Relaxed structures: Ti6C3S2

Biaxial strain was applied to Ti6C3S2 in the (100) plane. Positive strain is tensile. Indices refer to the conventional cell of the ordered crystal (C2/m). The atoms and the rest of the lattice relaxed, so that the only stress is the imposed one.

Ti6C3S2 (C2/m), relaxed in HSEsol:
{"group": "C2/m", "cell": {"a": 5.41, "b": 9.368, "c": 5.788, "beta": 108.29}, "sites": [["C", "2a", 0, 0, 0], ["C", "4g", 0, 0.3318, 0], ["S", "4h", 0, 0.1647, 0.5], ["Ti", "4i", 0.2376, 0.5, 0.1925], ["Ti", "8j", 0.2306, 0.1702, 0.2032]]}

Ti6C3S2 (C2/m), -2% biaxial strain in the (100) plane, relaxed in r2SCAN:
{"group": "C2/m", "cell": {"a": 5.547, "b": 9.305, "c": 5.753, "beta": 107.75}, "sites": [["C", "2a", 0, 0, 0], ["C", "4g", 0, 0.3322, 0], ["S", "4h", 0, 0.1659, 0.5], ["Ti", "4i", 0.2361, 0.5, 0.1945], ["Ti", "8j", 0.2296, 0.1697, 0.2048]]}

Ti6C3S2 (C2/m), -2% biaxial strain in the (100) plane, relaxed in PBEsol:
{"group": "C2/m", "cell": {"a": 5.497, "b": 9.211, "c": 5.698, "beta": 107.66}, "sites": [["C", "2a", 0, 0, 0], ["C", "4g", 0, 0.3324, 0], ["S", "4h", 0, 0.1654, 0.5], ["Ti", "4i", 0.2372, 0.5, 0.1966], ["Ti", "8j", 0.2305, 0.1702, 0.2072]]}

Ti6C3S2 (C2/m), -2% biaxial strain in the (100) plane, relaxed in HSE06:
{"group": "C2/m", "cell": {"a": 5.509, "b": 9.244, "c": 5.721, "beta": 107.75}, "sites": [["C", "2a", 0, 0, 0], ["C", "4g", 0, 0.3318, 0], ["S", "4h", 0, 0.1658, 0.5], ["Ti", "4i", 0.2357, 0.5, 0.1941], ["Ti", "8j", 0.2295, 0.1695, 0.2044]]}

Ti6C3S2 (C2/m), -2% biaxial strain in the (100) plane, relaxed in HSEsol:
{"group": "C2/m", "cell": {"a": 5.474, "b": 9.181, "c": 5.673, "beta": 107.78}, "sites": [["C", "2a", 0, 0, 0], ["C", "4g", 0, 0.3318, 0], ["S", "4h", 0, 0.1655, 0.5], ["Ti", "4i", 0.2364, 0.5, 0.1951], ["Ti", "8j", 0.23, 0.1697, 0.2058]]}

Ti6C3S2 (C2/m), -1% biaxial strain in the (100) plane, relaxed in r2SCAN:
{"group": "C2/m", "cell": {"a": 5.515, "b": 9.4, "c": 5.811, "beta": 108.0}, "sites": [["C", "2a", 0, 0, 0], ["C", "4g", 0, 0.3322, 0], ["S", "4h", 0, 0.1654, 0.5], ["Ti", "4i", 0.2367, 0.5, 0.1932], ["Ti", "8j", 0.23, 0.17, 0.2035]]}

Ti6C3S2 (C2/m), -1% biaxial strain in the (100) plane, relaxed in PBEsol:
{"group": "C2/m", "cell": {"a": 5.466, "b": 9.305, "c": 5.756, "beta": 107.93}, "sites": [["C", "2a", 0, 0, 0], ["C", "4g", 0, 0.3325, 0], ["S", "4h", 0, 0.165, 0.5], ["Ti", "4i", 0.2379, 0.5, 0.1953], ["Ti", "8j", 0.2305, 0.1705, 0.2059]]}

Ti6C3S2 (C2/m), -1% biaxial strain in the (100) plane, relaxed in HSE06:
{"group": "C2/m", "cell": {"a": 5.477, "b": 9.338, "c": 5.78, "beta": 108.01}, "sites": [["C", "2a", 0, 0, 0], ["C", "4g", 0, 0.3318, 0], ["S", "4h", 0, 0.1653, 0.5], ["Ti", "4i", 0.2364, 0.5, 0.1927], ["Ti", "8j", 0.2299, 0.1698, 0.2032]]}

Ti6C3S2 (C2/m), -1% biaxial strain in the (100) plane, relaxed in HSEsol:
{"group": "C2/m", "cell": {"a": 5.442, "b": 9.275, "c": 5.73, "beta": 108.03}, "sites": [["C", "2a", 0, 0, 0], ["C", "4g", 0, 0.3318, 0], ["S", "4h", 0, 0.1651, 0.5], ["Ti", "4i", 0.237, 0.5, 0.1938], ["Ti", "8j", 0.2303, 0.17, 0.2045]]}

Ti6C3S2 (C2/m), +1% biaxial strain in the (100) plane, relaxed in r2SCAN:
{"group": "C2/m", "cell": {"a": 5.456, "b": 9.59, "c": 5.929, "beta": 108.53}, "sites": [["C", "2a", 0, 0, 0], ["C", "4g", 0, 0.3322, 0], ["S", "4h", 0, 0.1643, 0.5], ["Ti", "4i", 0.238, 0.5, 0.1904], ["Ti", "8j", 0.2307, 0.1706, 0.201]]}

Ti6C3S2 (C2/m), +1% biaxial strain in the (100) plane, relaxed in PBEsol:
{"group": "C2/m", "cell": {"a": 5.401, "b": 9.493, "c": 5.872, "beta": 108.5}, "sites": [["C", "2a", 0, 0, 0], ["C", "4g", 0, 0.3325, 0], ["S", "4h", 0, 0.1641, 0.5], ["Ti", "4i", 0.2392, 0.5, 0.1928], ["Ti", "8j", 0.2311, 0.171, 0.2033]]}

Ti6C3S2 (C2/m), +1% biaxial strain in the (100) plane, relaxed in HSE06:
{"group": "C2/m", "cell": {"a": 5.414, "b": 9.527, "c": 5.897, "beta": 108.5}, "sites": [["C", "2a", 0, 0, 0], ["C", "4g", 0, 0.3318, 0], ["S", "4h", 0, 0.1643, 0.5], ["Ti", "4i", 0.2376, 0.5, 0.19], ["Ti", "8j", 0.2307, 0.1703, 0.2007]]}

Ti6C3S2 (C2/m), +1% biaxial strain in the (100) plane, relaxed in HSEsol:
{"group": "C2/m", "cell": {"a": 5.378, "b": 9.462, "c": 5.846, "beta": 108.54}, "sites": [["C", "2a", 0, 0, 0], ["C", "4g", 0, 0.3318, 0], ["S", "4h", 0, 0.1642, 0.5], ["Ti", "4i", 0.2382, 0.5, 0.1911], ["Ti", "8j", 0.231, 0.1704, 0.202]]}

Ti6C3S2 (C2/m), +2% biaxial strain in the (100) plane, relaxed in r2SCAN:
{"group": "C2/m", "cell": {"a": 5.428, "b": 9.685, "c": 5.987, "beta": 108.82}, "sites": [["C", "2a", 0, 0, 0], ["C", "4g", 0, 0.3322, 0], ["S", "4h", 0, 0.1637, 0.5], ["Ti", "4i", 0.2388, 0.5, 0.189], ["Ti", "8j", 0.2312, 0.1709, 0.1997]]}

Ti6C3S2 (C2/m), +2% biaxial strain in the (100) plane, relaxed in PBEsol:
{"group": "C2/m", "cell": {"a": 5.371, "b": 9.587, "c": 5.93, "beta": 108.81}, "sites": [["C", "2a", 0, 0, 0], ["C", "4g", 0, 0.3326, 0], ["S", "4h", 0, 0.1636, 0.5], ["Ti", "4i", 0.2399, 0.5, 0.1916], ["Ti", "8j", 0.2316, 0.1712, 0.202]]}

Ti6C3S2 (C2/m), +2% biaxial strain in the (100) plane, relaxed in HSE06:
{"group": "C2/m", "cell": {"a": 5.386, "b": 9.621, "c": 5.955, "beta": 108.77}, "sites": [["C", "2a", 0, 0, 0], ["C", "4g", 0, 0.3318, 0], ["S", "4h", 0, 0.1637, 0.5], ["Ti", "4i", 0.2383, 0.5, 0.1886], ["Ti", "8j", 0.2313, 0.1706, 0.1994]]}

Ti6C3S2 (C2/m), +2% biaxial strain in the (100) plane, relaxed in HSEsol:
{"group": "C2/m", "cell": {"a": 5.348, "b": 9.556, "c": 5.904, "beta": 108.8}, "sites": [["C", "2a", 0, 0, 0], ["C", "4g", 0, 0.3318, 0], ["S", "4h", 0, 0.1636, 0.5], ["Ti", "4i", 0.2388, 0.5, 0.1898], ["Ti", "8j", 0.2316, 0.1707, 0.2007]]}

Ti6C3S2 (C2/m), +2% biaxial strain in the (100) plane, other dimensions held, relaxed in r2SCAN:
{"group": "C2/m", "cell": {"a": 5.496, "b": 9.685, "c": 5.987, "beta": 108.61}, "sites": [["C", "2a", 0, 0, 0], ["C", "4g", 0, 0.3326, 0], ["S", "4h", 0, 0.1643, 0.5], ["Ti", "4i", 0.2386, 0.5, 0.1879], ["Ti", "8j", 0.2295, 0.1713, 0.199]]}

Ti6C3S2 (C2/m), +2% biaxial strain in the (100) plane, other dimensions held, relaxed in PBEsol:
{"group": "C2/m", "cell": {"a": 5.444, "b": 9.587, "c": 5.93, "beta": 108.55}, "sites": [["C", "2a", 0, 0, 0], ["C", "4g", 0, 0.3329, 0], ["S", "4h", 0, 0.1641, 0.5], ["Ti", "4i", 0.2396, 0.5, 0.1903], ["Ti", "8j", 0.2298, 0.1716, 0.2009]]}

Ti6C3S2 (C2/m), +2% biaxial strain in the (100) plane, other dimensions held, relaxed in HSE06:
{"group": "C2/m", "cell": {"a": 5.457, "b": 9.621, "c": 5.955, "beta": 108.6}, "sites": [["C", "2a", 0, 0, 0], ["C", "4g", 0, 0.332, 0], ["S", "4h", 0, 0.1643, 0.5], ["Ti", "4i", 0.2381, 0.5, 0.1875], ["Ti", "8j", 0.2296, 0.171, 0.1988]]}

Ti6C3S2 (C2/m), +2% biaxial strain in the (100) plane, other dimensions held, relaxed in HSEsol:
{"group": "C2/m", "cell": {"a": 5.421, "b": 9.556, "c": 5.904, "beta": 108.63}, "sites": [["C", "2a", 0, 0, 0], ["C", "4g", 0, 0.3321, 0], ["S", "4h", 0, 0.1642, 0.5], ["Ti", "4i", 0.2387, 0.5, 0.1887], ["Ti", "8j", 0.2299, 0.1711, 0.2]]}
